Relaxed structures: CoNiSi4

In CoNiSi4, every Co atom was replaced by Fe, Pd or Ir. Each began in the structure of CoNiSi4, and the atoms and the lattice relaxed within its symmetry.

PdNiSi4 (R-3m), held on the lattice of CoNiSi4, relaxed in PBEsol:
{"group": "R-3m", "cell": {"a": 3.768, "c": 18.506}, "sites": [["Ni", "3a", 0, 0, 0], ["Pd", "3b", 0, 0, 0.5], ["Si", "6c", 0, 0, 0.1196], ["Si", "6c", 0, 0, 0.3705]]}
